Relaxed structures: GaAlN2

Biaxial strain was applied to GaAlN2 in the (001) plane. Positive strain is tensile. The atoms and the rest of the lattice relaxed, so that the only stress is the imposed one.

GaAlN2 (P4/mmm), relaxed in WC (Quantum ESPRESSO) (doubtful):
{"group": "P4/mmm", "cell": {"a": 2.934, "c": 4.152}, "sites": [["Al", "1c", 0.5, 0.5, 0], ["Ga", "1b", 0, 0, 0.5], ["N", "1a", 0, 0, 0], ["N", "1d", 0.5, 0.5, 0.5]]}

GaAlN2 (P4/mmm), relaxed in SCAN (GPAW):
{"group": "P4/mmm", "cell": {"a": 2.929, "c": 4.148}, "sites": [["Al", "1c", 0.5, 0.5, 0], ["Ga", "1b", 0, 0, 0.5], ["N", "1a", 0, 0, 0], ["N", "1d", 0.5, 0.5, 0.5]]}

GaAlN2 (P4/mmm), -1.6% biaxial strain in the (001) plane, relaxed in PBEsol (VASP):
{"group": "P4/mmm", "cell": {"a": 2.88, "c": 4.204}, "sites": [["Al", "1c", 0.5, 0.5, 0], ["Ga", "1b", 0, 0, 0.5], ["N", "1a", 0, 0, 0], ["N", "1d", 0.5, 0.5, 0.5]]}

GaAlN2 (P4/mmm), -1.6% biaxial strain in the (001) plane, relaxed in WC (Quantum ESPRESSO) (doubtful):
{"group": "P4/mmm", "cell": {"a": 2.887, "c": 4.215}, "sites": [["Al", "1c", 0.5, 0.5, 0], ["Ga", "1b", 0, 0, 0.5], ["N", "1a", 0, 0, 0], ["N", "1d", 0.5, 0.5, 0.5]]}

GaAlN2 (P4/mmm), -1.6% biaxial strain in the (001) plane, relaxed in SCAN (GPAW):
{"group": "P4/mmm", "cell": {"a": 2.883, "c": 4.207}, "sites": [["Al", "1c", 0.5, 0.5, 0], ["Ga", "1b", 0, 0, 0.5], ["N", "1a", 0, 0, 0], ["N", "1d", 0.5, 0.5, 0.5]]}

GaAlN2 (P4/mmm), -1.6% biaxial strain in the (001) plane, relaxed in LDA (SIESTA):
{"group": "P4/mmm", "cell": {"a": 2.864, "c": 4.175}, "sites": [["Al", "1c", 0.5, 0.5, 0], ["Ga", "1b", 0, 0, 0.5], ["N", "1a", 0, 0, 0], ["N", "1d", 0.5, 0.5, 0.5]]}

GaAlN2 (P4/mmm), -0.8% biaxial strain in the (001) plane, relaxed in PBEsol (VASP):
{"group": "P4/mmm", "cell": {"a": 2.904, "c": 4.173}, "sites": [["Al", "1c", 0.5, 0.5, 0], ["Ga", "1b", 0, 0, 0.5], ["N", "1a", 0, 0, 0], ["N", "1d", 0.5, 0.5, 0.5]]}

GaAlN2 (P4/mmm), -0.8% biaxial strain in the (001) plane, relaxed in WC (Quantum ESPRESSO) (doubtful):
{"group": "P4/mmm", "cell": {"a": 2.91, "c": 4.183}, "sites": [["Al", "1c", 0.5, 0.5, 0], ["Ga", "1b", 0, 0, 0.5], ["N", "1a", 0, 0, 0], ["N", "1d", 0.5, 0.5, 0.5]]}

GaAlN2 (P4/mmm), -0.8% biaxial strain in the (001) plane, relaxed in SCAN (GPAW):
{"group": "P4/mmm", "cell": {"a": 2.906, "c": 4.177}, "sites": [["Al", "1c", 0.5, 0.5, 0], ["Ga", "1b", 0, 0, 0.5], ["N", "1a", 0, 0, 0], ["N", "1d", 0.5, 0.5, 0.5]]}

GaAlN2 (P4/mmm), -0.8% biaxial strain in the (001) plane, relaxed in LDA (SIESTA):
{"group": "P4/mmm", "cell": {"a": 2.887, "c": 4.147}, "sites": [["Al", "1c", 0.5, 0.5, 0], ["Ga", "1b", 0, 0, 0.5], ["N", "1a", 0, 0, 0], ["N", "1d", 0.5, 0.5, 0.5]]}

GaAlN2 (P4/mmm), +0.8% biaxial strain in the (001) plane, relaxed in PBEsol (VASP):
{"group": "P4/mmm", "cell": {"a": 2.951, "c": 4.114}, "sites": [["Al", "1c", 0.5, 0.5, 0], ["Ga", "1b", 0, 0, 0.5], ["N", "1a", 0, 0, 0], ["N", "1d", 0.5, 0.5, 0.5]]}

GaAlN2 (P4/mmm), +0.8% biaxial strain in the (001) plane, relaxed in WC (Quantum ESPRESSO) (doubtful):
{"group": "P4/mmm", "cell": {"a": 2.957, "c": 4.125}, "sites": [["Al", "1c", 0.5, 0.5, 0], ["Ga", "1b", 0, 0, 0.5], ["N", "1a", 0, 0, 0], ["N", "1d", 0.5, 0.5, 0.5]]}

GaAlN2 (P4/mmm), +0.8% biaxial strain in the (001) plane, relaxed in SCAN (GPAW):
{"group": "P4/mmm", "cell": {"a": 2.953, "c": 4.121}, "sites": [["Al", "1c", 0.5, 0.5, 0], ["Ga", "1b", 0, 0, 0.5], ["N", "1a", 0, 0, 0], ["N", "1d", 0.5, 0.5, 0.5]]}

GaAlN2 (P4/mmm), +0.8% biaxial strain in the (001) plane, relaxed in LDA (SIESTA):
{"group": "P4/mmm", "cell": {"a": 2.934, "c": 4.094}, "sites": [["Al", "1c", 0.5, 0.5, 0], ["Ga", "1b", 0, 0, 0.5], ["N", "1a", 0, 0, 0], ["N", "1d", 0.5, 0.5, 0.5]]}

GaAlN2 (P4/mmm), +1.6% biaxial strain in the (001) plane, relaxed in PBEsol (VASP):
{"group": "P4/mmm", "cell": {"a": 2.974, "c": 4.087}, "sites": [["Al", "1c", 0.5, 0.5, 0], ["Ga", "1b", 0, 0, 0.5], ["N", "1a", 0, 0, 0], ["N", "1d", 0.5, 0.5, 0.5]]}

GaAlN2 (P4/mmm), +1.6% biaxial strain in the (001) plane, relaxed in WC (Quantum ESPRESSO) (doubtful):
{"group": "P4/mmm", "cell": {"a": 2.981, "c": 4.096}, "sites": [["Al", "1c", 0.5, 0.5, 0], ["Ga", "1b", 0, 0, 0.5], ["N", "1a", 0, 0, 0], ["N", "1d", 0.5, 0.5, 0.5]]}

GaAlN2 (P4/mmm), +1.6% biaxial strain in the (001) plane, relaxed in SCAN (GPAW):
{"group": "P4/mmm", "cell": {"a": 2.976, "c": 4.095}, "sites": [["Al", "1c", 0.5, 0.5, 0], ["Ga", "1b", 0, 0, 0.5], ["N", "1a", 0, 0, 0], ["N", "1d", 0.5, 0.5, 0.5]]}

GaAlN2 (P4/mmm), +1.6% biaxial strain in the (001) plane, relaxed in LDA (SIESTA):
{"group": "P4/mmm", "cell": {"a": 2.957, "c": 4.068}, "sites": [["Al", "1c", 0.5, 0.5, 0], ["Ga", "1b", 0, 0, 0.5], ["N", "1a", 0, 0, 0], ["N", "1d", 0.5, 0.5, 0.5]]}

GaAlN2 (P4/mmm), +1.6% biaxial strain in the (001) plane, other dimensions held, relaxed in PBEsol (VASP):
{"group": "P4/mmm", "cell": {"a": 2.974, "c": 4.143}, "sites": [["Al", "1c", 0.5, 0.5, 0], ["Ga", "1b", 0, 0, 0.5], ["N", "1a", 0, 0, 0], ["N", "1d", 0.5, 0.5, 0.5]]}

GaAlN2 (P4/mmm), +1.6% biaxial strain in the (001) plane, other dimensions held, relaxed in WC (Quantum ESPRESSO) (doubtful):
{"group": "P4/mmm", "cell": {"a": 2.981, "c": 4.152}, "sites": [["Al", "1c", 0.5, 0.5, 0], ["Ga", "1b", 0, 0, 0.5], ["N", "1a", 0, 0, 0], ["N", "1d", 0.5, 0.5, 0.5]]}

GaAlN2 (P4/mmm), +1.6% biaxial strain in the (001) plane, other dimensions held, relaxed in SCAN (GPAW):
{"group": "P4/mmm", "cell": {"a": 2.976, "c": 4.148}, "sites": [["Al", "1c", 0.5, 0.5, 0], ["Ga", "1b", 0, 0, 0.5], ["N", "1a", 0, 0, 0], ["N", "1d", 0.5, 0.5, 0.5]]}

GaAlN2 (P4/mmm), +1.6% biaxial strain in the (001) plane, other dimensions held, relaxed in LDA (SIESTA):
{"group": "P4/mmm", "cell": {"a": 2.957, "c": 4.12}, "sites": [["Al", "1c", 0.5, 0.5, 0], ["Ga", "1b", 0, 0, 0.5], ["N", "1a", 0, 0, 0], ["N", "1d", 0.5, 0.5, 0.5]]}
